Monoclinic B5NPSb3 from first principles

B5NPSb3 was modelled from Al5NPSb3 (Cm; itself made from AlSb by substitution) by replacing Al by B.

Method
r2SCAN: meta-GGA DFT (VASP), gave the structure
PBEsol: plane-wave DFT (VASP), relaxed for itself
SevenNet-l3i5: machine-learned potential, relaxed for itself

Computing times, on virtual CPUs of a shared Intel Xeon server
Method | k-points | One run
r2SCAN (VASP) | 9×7×9 | 2.3 min on 6 CPUs
PBEsol (VASP) | 9×7×9 | 2.7 min on 2 CPUs
MVS (VASP) | 9×7×9 | 2.2 min on 4 CPUs
SCAN (VASP) | 9×7×9 | 3.5 min on 4 CPUs
HSE06 (VASP) | 10×8×10 | 97 min on 16 CPUs
SevenNet-l3i5 | n/a | under 1 s on 1 CPU
One run is the wall time to compute the 10-atom cell from scratch, at fixed geometry with those k-points, plus any analysis of its bands, orbitals and charges, which differs between methods. HSE06 (VASP) takes its exact exchange from every second k-point along each axis.

A machine-learned potential finds that this structure, once disturbed, distorts and gains at least 130 meV per atom. The formation energy's elemental references include orthorhombic P. The density of states is a broadened average over interpolated bands, and can be 20% or more from the value at the Fermi level itself.

Structure
The crystal is monoclinic (Cm). Its primitive cell in POSCAR format:
B5NPSb3
1.0
0 3.4614 0
-1.2914 0 4.5479
8.9794 -1.7307 0.074
N B P Sb
1 5 1 3
Direct
0.8936 0.1047 0.7873
0.971 0.0139 0.9419
0.3902 0.3166 0.7805
0.825 0.8135 0.65
0.2128 0.2556 0.4255
0.6006 0.64 0.2012
0.3116 0.5489 0.6231
0.7135 0.9688 0.4269
0.0948 0.3517 0.1896
0.487 0.7363 0.974

Properties
Property | Method and value
Formation energy (eV/atom) | r2SCAN gives 0.324, PBEsol gives 0.321, SevenNet-l3i5 gives 0.367
Volume per atom (Å³) | r2SCAN gives 14.17, PBEsol gives 13.88, SevenNet-l3i5 gives 14.90
Density of states at E_F (states/eV per atom) | r2SCAN gives 0.04, PBEsol gives 0.05

It has no band gap in r2SCAN. It has none in HSE06 either.

Stability
At 0 K, SevenNet-l3i5 finds it unstable, with imaginary vibration at the zone centre (down to 510i cm⁻¹). In r2SCAN it is unstable against its elements.